Relaxed structures: InGaS2

In InGaS2, every S atom was replaced by O or Se. Each began in the structure of InGaS2, and the atoms and the lattice relaxed within its symmetry.

InGaS2 (P-6m2), relaxed in PBE+D3(BJ) (Quantum ESPRESSO):
{"group": "P-6m2", "cell": {"a": 3.736, "c": 15.786}, "sites": [["Ga", "2g", 0, 0, 0.0778], ["In", "2i", "2/3", "1/3", 0.4116], ["S", "2g", 0, 0, 0.331], ["S", "2h", "1/3", "2/3", 0.1422]]}

InGaO2 (P-6m2), relaxed in PBE+D3(BJ) (Quantum ESPRESSO):
{"group": "P-6m2", "cell": {"a": 3.307, "c": 12.549}, "sites": [["Ga", "2g", 0, 0, 0.0996], ["In", "2i", "2/3", "1/3", 0.3872], ["O", "2g", 0, 0, 0.3171], ["O", "2h", "1/3", "2/3", 0.1453]]}

InGaSe2 (P-6m2), relaxed in PBE+D3(BJ) (Quantum ESPRESSO):
{"group": "P-6m2", "cell": {"a": 3.906, "c": 16.283}, "sites": [["Ga", "2g", 0, 0, 0.0754], ["In", "2i", "2/3", "1/3", 0.4144], ["Se", "2g", 0, 0, 0.3309], ["Se", "2h", "1/3", "2/3", 0.1437]]}

InGaSe2 (P-6m2), held on the lattice of InGaS2, relaxed in PBE+D3(BJ) (Quantum ESPRESSO):
{"group": "P-6m2", "cell": {"a": 3.736, "c": 15.786}, "sites": [["Ga", "2g", 0, 0, 0.0763], ["In", "2i", "2/3", "1/3", 0.4134], ["Se", "2g", 0, 0, 0.3229], ["Se", "2h", "1/3", "2/3", 0.1504]]}
